Relaxed structures: BaMgYTaO6

In BaMgYTaO6, every Ba atom was replaced by Ca, Sr or Pb. Each began in the structure of BaMgYTaO6, and the atoms and the lattice relaxed within its symmetry.

BaMgYTaO6 (F-43m), unstable to distortion according to a learned potential, relaxed in rMS-RPBEl (VASP):
{"group": "F-43m", "cell": {"a": 8.048}, "sites": [["Ba", "4a", 0, 0, 0], ["Mg", "4c", 0.25, 0.25, 0.25], ["O", "24g", 0.0038, 0.25, 0.75], ["Ta", "4d", 0.25, 0.25, 0.75], ["Y", "4b", 0, 0, 0.5]]}

CaMgYTaO6 (F-43m), unstable to distortion according to a learned potential, relaxed in PBEsol (Quantum ESPRESSO):
{"group": "F-43m", "cell": {"a": 7.803}, "sites": [["Ca", "4a", 0, 0, 0], ["Mg", "4c", 0.25, 0.25, 0.25], ["O", "24g", 0.0003, 0.25, 0.75], ["Ta", "4d", 0.25, 0.25, 0.75], ["Y", "4b", 0, 0, 0.5]]}

CaMgYTaO6 (F-43m), unstable to distortion according to a learned potential, relaxed in r2SCAN (VASP):
{"group": "F-43m", "cell": {"a": 7.821}, "sites": [["Ca", "4a", 0, 0, 0], ["Mg", "4c", 0.25, 0.25, 0.25], ["O", "24g", 0.0004, 0.25, 0.75], ["Ta", "4d", 0.25, 0.25, 0.75], ["Y", "4b", 0, 0, 0.5]]}

CaMgYTaO6 (F-43m), unstable to distortion according to a learned potential, relaxed in rMS-RPBEl (VASP):
{"group": "F-43m", "cell": {"a": 7.901}, "sites": [["Ca", "4a", 0, 0, 0], ["Mg", "4c", 0.25, 0.25, 0.25], ["O", "24g", 0.0015, 0.25, 0.75], ["Ta", "4d", 0.25, 0.25, 0.75], ["Y", "4b", 0, 0, 0.5]]}

SrMgYTaO6 (F-43m), unstable to distortion according to a learned potential, relaxed in PBEsol (Quantum ESPRESSO):
{"group": "F-43m", "cell": {"a": 7.857}, "sites": [["Mg", "4c", 0.25, 0.25, 0.25], ["O", "24g", 0.0011, 0.25, 0.75], ["Sr", "4a", 0, 0, 0], ["Ta", "4d", 0.25, 0.25, 0.75], ["Y", "4b", 0, 0, 0.5]]}

SrMgYTaO6 (F-43m), unstable to distortion according to a learned potential, relaxed in r2SCAN (VASP):
{"group": "F-43m", "cell": {"a": 7.881}, "sites": [["Mg", "4c", 0.25, 0.25, 0.25], ["O", "24g", 0.0013, 0.25, 0.75], ["Sr", "4a", 0, 0, 0], ["Ta", "4d", 0.25, 0.25, 0.75], ["Y", "4b", 0, 0, 0.5]]}

SrMgYTaO6 (F-43m), unstable to distortion according to a learned potential, relaxed in rMS-RPBEl (VASP):
{"group": "F-43m", "cell": {"a": 7.96}, "sites": [["Mg", "4c", 0.25, 0.25, 0.25], ["O", "24g", 0.0024, 0.25, 0.75], ["Sr", "4a", 0, 0, 0], ["Ta", "4d", 0.25, 0.25, 0.75], ["Y", "4b", 0, 0, 0.5]]}

PbMgYTaO6 (F-43m), unstable to distortion according to a learned potential, relaxed in PBEsol (Quantum ESPRESSO):
{"group": "F-43m", "cell": {"a": 7.885}, "sites": [["Mg", "4c", 0.25, 0.25, 0.25], ["O", "24g", 0.0014, 0.25, 0.75], ["Pb", "4a", 0, 0, 0], ["Ta", "4d", 0.25, 0.25, 0.75], ["Y", "4b", 0, 0, 0.5]]}

PbMgYTaO6 (F-43m), unstable to distortion according to a learned potential, relaxed in r2SCAN (VASP):
{"group": "F-43m", "cell": {"a": 7.909}, "sites": [["Mg", "4c", 0.25, 0.25, 0.25], ["O", "24g", 0.0016, 0.25, 0.75], ["Pb", "4a", 0, 0, 0], ["Ta", "4d", 0.25, 0.25, 0.75], ["Y", "4b", 0, 0, 0.5]]}

PbMgYTaO6 (F-43m), unstable to distortion according to a learned potential, relaxed in rMS-RPBEl (VASP):
{"group": "F-43m", "cell": {"a": 7.978}, "sites": [["Mg", "4c", 0.25, 0.25, 0.25], ["O", "24g", 0.0025, 0.25, 0.75], ["Pb", "4a", 0, 0, 0], ["Ta", "4d", 0.25, 0.25, 0.75], ["Y", "4b", 0, 0, 0.5]]}

SrMgYTaO6 (F-43m), held on the lattice of BaMgYTaO6, relaxed in HSE06 (VASP):
{"group": "F-43m", "cell": {"a": 7.965}, "sites": [["Mg", "4c", 0.25, 0.25, 0.25], ["O", "24g", 0.0032, 0.25, 0.75], ["Sr", "4a", 0, 0, 0], ["Ta", "4d", 0.25, 0.25, 0.75], ["Y", "4b", 0, 0, 0.5]]}

SrMgYTaO6 (F-43m), held on the lattice of BaMgYTaO6, relaxed in PBEsol (Quantum ESPRESSO):
{"group": "F-43m", "cell": {"a": 7.955}, "sites": [["Mg", "4c", 0.25, 0.25, 0.25], ["O", "24g", 0.0024, 0.25, 0.75], ["Sr", "4a", 0, 0, 0], ["Ta", "4d", 0.25, 0.25, 0.75], ["Y", "4b", 0, 0, 0.5]]}

SrMgYTaO6 (F-43m), held on the lattice of BaMgYTaO6, relaxed in r2SCAN (VASP):
{"group": "F-43m", "cell": {"a": 7.978}, "sites": [["Mg", "4c", 0.25, 0.25, 0.25], ["O", "24g", 0.0026, 0.25, 0.75], ["Sr", "4a", 0, 0, 0], ["Ta", "4d", 0.25, 0.25, 0.75], ["Y", "4b", 0, 0, 0.5]]}

SrMgYTaO6 (F-43m), held on the lattice of BaMgYTaO6, relaxed in rMS-RPBEl (VASP):
{"group": "F-43m", "cell": {"a": 8.048}, "sites": [["Mg", "4c", 0.25, 0.25, 0.25], ["O", "24g", 0.0036, 0.25, 0.75], ["Sr", "4a", 0, 0, 0], ["Ta", "4d", 0.25, 0.25, 0.75], ["Y", "4b", 0, 0, 0.5]]}
